Relaxed structures: Ti2CdC

One point defect at a time was put into Ti2CdC: Ti vacancy; Cd vacancy; O interstitial. The perfect cell has 32 atoms. Its lattice was held, and the atoms relaxed.

Ti2CdC (P63/mmc), relaxed in r2SCAN (VASP):
{"group": "P6_3/mmc", "cell": {"a": 3.092, "c": 14.463}, "sites": [["C", "2a", 0, 0, 0], ["Cd", "2c", "1/3", "2/3", 0.25], ["Ti", "4f", "1/3", "2/3", 0.5782]]}

Ti2CdC (P63/mmc), relaxed in PBEsol (VASP):
{"group": "P6_3/mmc", "cell": {"a": 3.064, "c": 14.334}, "sites": [["C", "2a", 0, 0, 0], ["Cd", "2d", "1/3", "2/3", 0.75], ["Ti", "4f", "1/3", "2/3", 0.0782]]}

A neutral Ti vacancy in Ti2CdC (P63/mmc), 32-atom cell, relaxed in r2SCAN (VASP):
{"group": "P3m1", "cell": {"a": 6.183, "c": 14.463}, "sites": [["C", "1b", "1/3", "2/3", 0.0006], ["C", "1b", "1/3", "2/3", 0.5033], ["C", "3d", 0.3334, 0.1667, 0.0008], ["C", "3d", 0.3455, 0.1728, 0.4952], ["Cd", "1a", 0, 0, 0.2517], ["Cd", "1c", "2/3", "1/3", 0.7491], ["Cd", "3d", 0.0039, 0.5019, 0.2492], ["Cd", "3d", 0.1672, 0.3344, 0.7537], ["Ti", "1a", 0, 0, 0.9226], ["Ti", "1c", "2/3", "1/3", 0.079], ["Ti", "1c", "2/3", "1/3", 0.4137], ["Ti", "3d", 0.1629, 0.3257, 0.4251], ["Ti", "3d", 0.1668, 0.3337, 0.0788], ["Ti", "3d", 0.5004, 0.0007, 0.9227], ["Ti", "3d", 0.5067, 0.0133, 0.5751]]}

A neutral Ti vacancy in Ti2CdC (P63/mmc), 32-atom cell, relaxed in PBEsol (VASP):
{"group": "P3m1", "cell": {"a": 6.129, "c": 14.334}, "sites": [["C", "1b", "1/3", "2/3", 0.0001], ["C", "1b", "1/3", "2/3", 0.5031], ["C", "3d", 0.3333, 0.1667, 0.0006], ["C", "3d", 0.3437, 0.1718, 0.496], ["Cd", "1a", 0, 0, 0.2513], ["Cd", "1c", "2/3", "1/3", 0.7497], ["Cd", "3d", 0.0038, 0.5019, 0.2493], ["Cd", "3d", 0.1667, 0.3334, 0.7529], ["Ti", "1a", 0, 0, 0.9222], ["Ti", "1c", "2/3", "1/3", 0.0789], ["Ti", "1c", "2/3", "1/3", 0.4145], ["Ti", "3d", 0.1632, 0.3264, 0.4251], ["Ti", "3d", 0.1668, 0.3336, 0.0785], ["Ti", "3d", 0.5006, 0.0012, 0.9224], ["Ti", "3d", 0.5061, 0.0123, 0.5759]]}

A neutral Cd vacancy in Ti2CdC (P63/mmc), 32-atom cell, relaxed in r2SCAN (VASP):
{"group": "P-6m2", "cell": {"a": 6.183, "c": 14.463}, "sites": [["C", "2h", "1/3", "2/3", 0.2503], ["C", "6n", 0.3327, 0.1663, 0.2481], ["Cd", "1f", "2/3", "1/3", 0.5], ["Cd", "3j", 0.5014, 0.0029, 0], ["Cd", "3k", 0.1664, 0.3327, 0.5], ["Ti", "2g", 0, 0, 0.326], ["Ti", "2i", "2/3", "1/3", 0.1701], ["Ti", "6n", 0.1699, 0.3398, 0.1713], ["Ti", "6n", 0.5013, 0.0027, 0.3274]]}

A neutral Cd vacancy in Ti2CdC (P63/mmc), 32-atom cell, relaxed in PBEsol (VASP):
{"group": "P-6m2", "cell": {"a": 6.129, "c": 14.334}, "sites": [["C", "2h", "1/3", "2/3", 0.2502], ["C", "6n", 0.3326, 0.1663, 0.2481], ["Cd", "1f", "2/3", "1/3", 0.5], ["Cd", "3j", 0.5016, 0.0031, 0], ["Cd", "3k", 0.1664, 0.3328, 0.5], ["Ti", "2g", 0, 0, 0.3262], ["Ti", "2i", "2/3", "1/3", 0.17], ["Ti", "6n", 0.1697, 0.3393, 0.1709], ["Ti", "6n", 0.5012, 0.0023, 0.3274]]}

A neutral O interstitial in Ti2CdC (P63/mmc), 32-atom cell, relaxed in r2SCAN (VASP):
{"group": "P3m1", "cell": {"a": 6.183, "c": 14.463}, "sites": [["C", "1b", "1/3", "2/3", 0.5067], ["C", "1b", "1/3", "2/3", 0.9941], ["C", "3d", 0.333, 0.1665, 0.9925], ["C", "3d", 0.3338, 0.1669, 0.5034], ["Cd", "1a", 0, 0, 0.2855], ["Cd", "1c", "2/3", "1/3", 0.7501], ["Cd", "3d", 0.0003, 0.5001, 0.2501], ["Cd", "3d", 0.1673, 0.3346, 0.7484], ["O", "1a", 0, 0, 0.1406], ["Ti", "1a", 0, 0, 0.5807], ["Ti", "1a", 0, 0, 0.9124], ["Ti", "1c", "2/3", "1/3", 0.0718], ["Ti", "1c", "2/3", "1/3", 0.4237], ["Ti", "3d", 0.0025, 0.5012, 0.9168], ["Ti", "3d", 0.1615, 0.3231, 0.074], ["Ti", "3d", 0.1703, 0.3406, 0.4281], ["Ti", "3d", 0.5017, 0.0034, 0.5818]]}

A neutral O interstitial in Ti2CdC (P63/mmc), 32-atom cell, relaxed in PBEsol (VASP):
{"group": "P3m1", "cell": {"a": 6.129, "c": 14.334}, "sites": [["C", "1b", "1/3", "2/3", 0.5074], ["C", "1b", "1/3", "2/3", 0.9942], ["C", "3d", 0.3328, 0.1664, 0.992], ["C", "3d", 0.334, 0.167, 0.5036], ["Cd", "1a", 0, 0, 0.2862], ["Cd", "1c", "2/3", "1/3", 0.7502], ["Cd", "3d", 0.0004, 0.5002, 0.25], ["Cd", "3d", 0.1672, 0.3345, 0.7483], ["O", "1a", 0, 0, 0.1412], ["Ti", "1a", 0, 0, 0.5808], ["Ti", "1a", 0, 0, 0.9121], ["Ti", "1c", "2/3", "1/3", 0.0713], ["Ti", "1c", "2/3", "1/3", 0.4237], ["Ti", "3d", 0.0029, 0.5014, 0.9165], ["Ti", "3d", 0.1612, 0.3224, 0.0737], ["Ti", "3d", 0.1705, 0.3409, 0.4283], ["Ti", "3d", 0.5018, 0.0036, 0.5822]]}
